Crystal record: ErPdAs (F-43m)

ErPdAs was modelled from ErPdSb (F-43m) by replacing Sb by As.

How was it computed?
VASP relaxed the cell in PBEsol, with PBE PAW potentials (As, Pd, Er), a 500 eV cutoff, Gaussian smearing of 0.1 eV. That geometry also served for PBEsol+SOC (VASP). A copy was also relaxed with the machine-learned potential PET-OMat-S.

Computing times, on virtual CPUs of a shared Intel Xeon server
Method | k-points | One run
PBEsol (VASP) | 10×10×10 | 64 s on 2 CPUs
PBEsol+SOC (VASP) | 10×10×10 | 13 min on 4 CPUs
r2SCAN (VASP) | 10×10×10 | 3.5 min on 4 CPUs
MS-B86bl (VASP) | 10×10×10 | 2.7 min on 4 CPUs
HSE06 (VASP) | 8×8×8 | 8.6 min on 16 CPUs
PET-OMat-S | n/a | under 1 s on 1 CPU
One run is the wall time to compute the 3-atom cell from scratch, at fixed geometry with those k-points, plus any analysis of its bands, orbitals and charges, which differs between methods. HSE06 (VASP) takes its exact exchange from every second k-point along each axis.

PBEsol: Without U the 4f levels lie too near the Fermi level. PBEsol+SOC: Without U the 4f levels lie too near the Fermi level; the spins' axis needn't be the easy one; such a functional's orbital moments tend to be too small, by 30 to 50% in metallic Fe and Co and several times over in CoO; the orbital moments and any gap depend on which of an open shell's states the run finds, which needn't be the lowest. Bulk ErPdAs was computed with parallel spins. At its relaxed geometry under PBEsol, the lower of two antiparallel starts ends within 15 meV per magnetic atom, so the true order is left open.

Where are the atoms?
The crystal is cubic (F-43m). Its primitive cell in fractional coordinates:
a, b, c = 4.447, 4.447, 4.447 Å; α, β, γ = 60°, 60°, 60°
Pd 0.75 0.75 0.75
As 0.5 0.5 0.5
Er 0 0 0

What does the calculation predict?
Formation energy (eV/atom): PBEsol gives −0.990, PET-OMat-S gives −1.084
Spin moment per atom (μB): PBEsol gives 0.92, PBEsol+SOC gives 0.87
Volume per atom (Å³): PBEsol gives 20.72, PET-OMat-S gives 21.21
Bulk modulus (GPa): PET-OMat-S gives 98

It has no band gap in PBEsol, and the states at the Fermi level are mainly Er f. Local-orbital PBEsol in the program PySCF has no result, as it failed a test of convergence.

What is known of its stability?
At 0 K, PBEsol finds no imaginary vibration at the zone centre.